Relaxed structures from a DFT study of Si on La's site in La2O3 (P-3m1)

They can include metastable forms and reference structures, such as a clean host or a free molecule. Learned potentials proposed many of the starting structures, and made any amorphous part.

A periodic cell (La23O36Si, charge -1), relaxed in DD-RSH-CAM:
60
Lattice="7.8705 0 -6.1266 -3.9353 6.8161 -6.1266 3.9353 6.8161 6.1266" pbc="T T T"
O 5.904 5.896 -8.447
O 1.905 5.686 -8.25
La 3.944 4.571 -7.655
La 1.816 7.95 -7.695
La 5.89 8.055 -7.644
O 3.838 9.068 -7.414
O 5.654 3.741 -6.337
O 6.147 10.216 -6.155
O 7.871 6.673 -6.068
O 4.051 6.539 -5.972
O -0.143 6.971 -6.038
La 5.881 5.584 -4.691
La -2.018 5.812 -4.668
La 3.998 8.997 -4.734
La 3.898 2.263 -4.571
La 1.992 5.636 -4.611
La 7.903 9.103 -4.587
La 0.088 9.165 -4.617
La 5.954 12.532 -4.589
O 4.004 11.264 -4.057
O 8.192 4.069 -3.99
O -0.073 4.595 -4.017
O 2.05 7.925 -4.026
O 5.936 7.923 -3.999
O -2.245 8.485 -4.027
O 5.671 1.05 -3.855
O 3.921 4.505 -3.886
O 7.917 11.364 -3.929
O -0.008 2.332 -2.259
O 6.01 5.605 -2.26
O 1.914 5.649 -2.191
O 9.792 5.757 -2.157
O 0.039 8.973 -2.228
O 3.978 9.019 -2.207
O 7.891 9.035 -2.158
O 2.086 12.497 -2.203
O 3.806 2.299 -2.111
La -0.117 4.592 -1.555
La 2.008 7.914 -1.564
La 5.957 7.892 -1.573
La 3.944 11.259 -1.576
La 1.876 1.096 -1.512
La 3.953 4.579 -1.504
La 7.93 4.551 -1.486
La 0.037 11.338 -1.492
La 9.919 8.028 -1.427
O 3.916 6.763 -0.054
O 1.99 10.166 -0.072
O 0.07 13.241 -0.126
O 7.848 6.774 -0.028
O 5.853 10.23 0.007
O 5.615 3.58 0.094
O 2.1 3.535 0.237
Si 0.782 2.758 1.145
La 5.942 5.657 1.524
La 3.933 9.14 1.491
La 2.04 5.743 1.576
O 2.001 7.997 2.195
O 5.87 7.953 2.156
O 3.96 4.614 2.266

A periodic cell (La23O36Si, net moment 1 μB), relaxed in DD-RSH-CAM:
60
Lattice="7.8705 0 -6.1266 -3.9353 6.8161 -6.1266 3.9353 6.8161 6.1266" pbc="T T T"
O 5.899 5.829 -8.443
O 1.886 5.83 -8.344
O 3.931 9.103 -8.18
La 3.922 4.601 -7.633
La 1.922 7.989 -7.47
La 5.9 7.908 -7.439
O 5.665 3.796 -6.259
O 3.904 6.872 -6.169
O 7.783 13.204 -6.23
O 2.024 3.514 -6.135
O 7.774 6.656 -6.124
O -0.138 6.99 -6.08
O 1.919 10.14 -6.095
O 5.878 10.243 -6.116
La 4.039 2.369 -4.683
La -2.085 5.721 -4.668
La 1.947 5.662 -4.552
La -0.119 9.105 -4.597
La 3.902 9.114 -4.579
La 5.992 12.548 -4.622
La 6.014 5.588 -4.532
La 7.893 9.016 -4.523
O 6.48 1.487 -4.057
O 7.908 3.85 -4.042
O -0.075 4.561 -4.014
O 5.846 7.935 -3.983
O 1.943 7.952 -3.956
O -2.559 8.252 -4.033
O 3.944 11.385 -3.989
O 3.929 4.572 -3.926
O 7.864 11.318 -3.923
Si 7.876 2.253 -3.711
O 4.043 2.192 -2.346
O 9.879 5.573 -2.264
O 0.003 2.269 -2.191
O 1.893 5.677 -2.178
O -0.092 8.942 -2.189
O 3.944 9.101 -2.162
O 7.898 9.089 -2.152
O 2.016 12.544 -2.216
O 5.943 5.629 -2.083
La 2.017 1.22 -1.566
La 9.871 7.839 -1.589
La 5.937 7.928 -1.581
La 3.937 11.38 -1.578
La -0.12 4.545 -1.549
La 3.919 4.525 -1.502
La 1.964 7.928 -1.549
La 0.037 11.302 -1.513
La 7.944 4.63 -1.433
O 2.355 3.393 -0.164
O 3.927 6.795 -0.033
O 8.122 6.825 0.007
O 1.937 10.226 -0.04
La 1.927 5.596 1.503
La 5.882 5.698 1.537
La 3.956 9.103 1.471
O 2.05 7.904 2.108
O 5.965 8.008 2.062
O 3.966 4.531 2.17
